Relaxed structures: La2CdSe4

In La2CdSe4, every Se atom was replaced by S or Te. Each began in the structure of La2CdSe4, and the atoms and the lattice relaxed within its symmetry.

La2CdSe4 (I-42d), unstable to distortion according to a learned potential, relaxed in PBE (VASP):
{"group": "I-42d", "cell": {"a": 8.946, "c": 9.411}, "sites": [["Cd", "4b", 0, 0, 0.5], ["La", "8d", 0.1406, 0.75, 0.125], ["Se", "16e", 0.0688, 0.6968, 0.4379]]}

La2CdS4 (I-42d), unstable to distortion according to a learned potential, relaxed in PBE (VASP):
{"group": "I-42d", "cell": {"a": 8.625, "c": 9.01}, "sites": [["Cd", "4b", 0, 0, 0.5], ["La", "8d", 0.1474, 0.75, 0.125], ["S", "16e", 0.068, 0.6996, 0.4353]]}

La2CdTe4 (I-42d), unstable to distortion according to a learned potential, relaxed in PBE (VASP):
{"group": "I-42d", "cell": {"a": 9.486, "c": 10.139}, "sites": [["Cd", "4b", 0, 0, 0.5], ["La", "8d", 0.1289, 0.75, 0.125], ["Te", "16e", 0.0696, 0.6962, 0.4407]]}

La2CdS4 (I-42d), held on the lattice of La2CdSe4, relaxed in PBE (VASP):
{"group": "I-42d", "cell": {"a": 8.946, "c": 9.41}, "sites": [["Cd", "4b", 0, 0, 0.5], ["La", "8d", 0.1877, 0.75, 0.125], ["S", "16e", 0.062, 0.7279, 0.4114]]}
